Relaxed structures: MgCdHg2Se4

In MgCdHg2Se4, every Se atom was replaced by S or Te. Each began in the structure of MgCdHg2Se4, and the atoms and the lattice relaxed within its symmetry.

MgCdHg2Se4 (I-42m), relaxed in SOGGA11 (VASP):
{"group": "I-42m", "cell": {"a": 6.305, "c": 12.561}, "sites": [["Cd", "2b", 0, 0, 0.5], ["Hg", "4d", 0, 0.5, 0.25], ["Mg", "2a", 0, 0, 0], ["Se", "8i", 0.2434, 0.2434, 0.8792]]}

MgCdHg2Se4 (I-42m), relaxed in LDA (CP2K):
{"group": "I-42m", "cell": {"a": 6.045, "c": 12.008}, "sites": [["Cd", "2b", 0, 0, 0.5], ["Hg", "4d", 0, 0.5, 0.25], ["Mg", "2a", 0, 0, 0], ["Se", "8i", 0.2467, 0.2467, 0.8778]]}

MgCdHg2S4 (I-42m), relaxed in r2SCAN (our DFT code):
{"group": "I-42m", "cell": {"a": 5.865, "c": 11.613}, "sites": [["Cd", "2b", 0, 0, 0.5], ["Hg", "4d", 0, 0.5, 0.25], ["Mg", "2a", 0, 0, 0], ["S", "8i", 0.2432, 0.2432, 0.88]]}

MgCdHg2S4 (I-42m), relaxed in SOGGA11 (VASP):
{"group": "I-42m", "cell": {"a": 6.033, "c": 12.015}, "sites": [["Cd", "2b", 0, 0, 0.5], ["Hg", "4d", 0, 0.5, 0.25], ["Mg", "2a", 0, 0, 0], ["S", "8i", 0.2421, 0.2421, 0.8799]]}

MgCdHg2S4 (I-42m), relaxed in LDA (CP2K):
{"group": "I-42m", "cell": {"a": 5.791, "c": 11.478}, "sites": [["Cd", "2b", 0, 0, 0.5], ["Hg", "4d", 0, 0.5, 0.25], ["Mg", "2a", 0, 0, 0], ["S", "8i", 0.2454, 0.2454, 0.8782]]}

MgCdHg2Te4 (I-42m), relaxed in r2SCAN (our DFT code):
{"group": "I-42m", "cell": {"a": 6.553, "c": 13.036}, "sites": [["Cd", "2b", 0, 0, 0.5], ["Hg", "4d", 0, 0.5, 0.25], ["Mg", "2a", 0, 0, 0], ["Te", "8i", 0.2474, 0.2474, 0.8769]]}

MgCdHg2Te4 (I-42m), relaxed in LDA (CP2K):
{"group": "I-42m", "cell": {"a": 6.461, "c": 12.884}, "sites": [["Cd", "2b", 0, 0, 0.5], ["Hg", "4d", 0, 0.5, 0.25], ["Mg", "2a", 0, 0, 0], ["Te", "8i", 0.2491, 0.2491, 0.876]]}

MgCdHg2S4 (I-42m), held on the lattice of MgCdHg2Se4, relaxed in r2SCAN (our DFT code):
{"group": "I-42m", "cell": {"a": 6.127, "c": 12.15}, "sites": [["Cd", "2b", 0, 0, 0.5], ["Hg", "4d", 0, 0.5, 0.25], ["Mg", "2a", 0, 0, 0], ["S", "8i", 0.2444, 0.2444, 0.8796]]}

MgCdHg2S4 (I-42m), held on the lattice of MgCdHg2Se4, relaxed in PBEsol (VASP):
{"group": "I-42m", "cell": {"a": 6.095, "c": 12.087}, "sites": [["Cd", "2b", 0, 0, 0.5], ["Hg", "4d", 0, 0.5, 0.25], ["Mg", "2a", 0, 0, 0], ["S", "8i", 0.2458, 0.2458, 0.8787]]}

MgCdHg2S4 (I-42m), held on the lattice of MgCdHg2Se4, relaxed in SOGGA11 (VASP):
{"group": "I-42m", "cell": {"a": 6.304, "c": 12.563}, "sites": [["Cd", "2b", 0, 0, 0.5], ["Hg", "4d", 0, 0.5, 0.25], ["Mg", "2a", 0, 0, 0], ["S", "8i", 0.2426, 0.2426, 0.8801]]}

MgCdHg2S4 (I-42m), held on the lattice of MgCdHg2Se4, relaxed in LDA (CP2K):
{"group": "I-42m", "cell": {"a": 6.045, "c": 12.008}, "sites": [["Cd", "2b", 0, 0, 0.5], ["Hg", "4d", 0, 0.5, 0.25], ["Mg", "2a", 0, 0, 0], ["S", "8i", 0.2474, 0.2474, 0.8772]]}
